Relaxed structures: RuCo2NiSi8

A uniaxial stress strained RuCo2NiSi8 along [1-100]. Positive strain is tensile. The atoms and the rest of the lattice relaxed, so that the only stress is the imposed one.

RuCo2NiSi8 (R3m), -1% uniaxial strain along [1-100], relaxed in PBE (Quantum ESPRESSO):
{"group": "Cm", "cell": {"a": 6.534, "b": 3.833, "c": 13.091, "beta": 99.91}, "sites": [["Co", "2a", 0.0005, 0.5, 0.5013], ["Co", "2a", 0.253, 0.5, 0.2599], ["Ni", "2a", 0.2469, 0, 0.74], ["Ru", "2a", 0.4992, 0.5, 0.9972], ["Si", "2a", 0.0606, 0.5, 0.6776], ["Si", "2a", 0.0662, 0, 0.1965], ["Si", "2a", 0.1842, 0, 0.5555], ["Si", "2a", 0.1927, 0.5, 0.0849], ["Si", "2a", 0.3095, 0, 0.9222], ["Si", "2a", 0.3139, 0.5, 0.4388], ["Si", "2a", 0.4345, 0.5, 0.8058], ["Si", "2a", 0.4388, 0, 0.3204]]}

RuCo2NiSi8 (R3m), -2% uniaxial strain along [1-100], relaxed in PBE (Quantum ESPRESSO):
{"group": "Cm", "cell": {"a": 6.468, "b": 3.854, "c": 13.123, "beta": 100.1}, "sites": [["Co", "2a", 0.0007, 0.5, 0.5013], ["Co", "2a", 0.2528, 0.5, 0.26], ["Ni", "2a", 0.2471, 0, 0.74], ["Ru", "2a", 0.4993, 0.5, 0.9972], ["Si", "2a", 0.0618, 0.5, 0.6773], ["Si", "2a", 0.0669, 0, 0.1963], ["Si", "2a", 0.1834, 0, 0.5558], ["Si", "2a", 0.1906, 0.5, 0.0852], ["Si", "2a", 0.3115, 0, 0.9217], ["Si", "2a", 0.3147, 0.5, 0.4386], ["Si", "2a", 0.4337, 0.5, 0.806], ["Si", "2a", 0.4376, 0, 0.3207]]}

RuCo2NiSi8 (R3m), -3% uniaxial strain along [1-100], relaxed in PBE (Quantum ESPRESSO):
{"group": "Cm", "cell": {"a": 6.402, "b": 3.872, "c": 13.158, "beta": 100.28}, "sites": [["Co", "2a", 0.0008, 0.5, 0.5012], ["Co", "2a", 0.2525, 0.5, 0.2599], ["Ni", "2a", 0.2475, 0, 0.7401], ["Ru", "2a", 0.4992, 0.5, 0.9972], ["Si", "2a", 0.0631, 0.5, 0.6769], ["Si", "2a", 0.0675, 0, 0.196], ["Si", "2a", 0.1826, 0, 0.5563], ["Si", "2a", 0.1883, 0.5, 0.0855], ["Si", "2a", 0.3133, 0, 0.9213], ["Si", "2a", 0.3157, 0.5, 0.4382], ["Si", "2a", 0.4331, 0.5, 0.8063], ["Si", "2a", 0.4364, 0, 0.3212]]}

RuCo2NiSi8 (R3m), -3% uniaxial strain along [1-100], other dimensions held, relaxed in PBE (Quantum ESPRESSO):
{"group": "Cm", "cell": {"a": 6.402, "b": 3.81, "c": 13.05, "beta": 99.41}, "sites": [["Co", "2a", 0.2473, 0, 0.74], ["Co", "2a", 0.4998, 0, 0.4988], ["Ni", "2a", 0.2527, 0.5, 0.26], ["Ru", "2a", 0.0005, 0, 0.0026], ["Si", "2a", 0.0631, 0.5, 0.6787], ["Si", "2a", 0.0666, 0, 0.1939], ["Si", "2a", 0.185, 0, 0.5617], ["Si", "2a", 0.1877, 0.5, 0.0794], ["Si", "2a", 0.3096, 0, 0.9142], ["Si", "2a", 0.3175, 0.5, 0.4436], ["Si", "2a", 0.4326, 0.5, 0.8038], ["Si", "2a", 0.4376, 0, 0.3233]]}
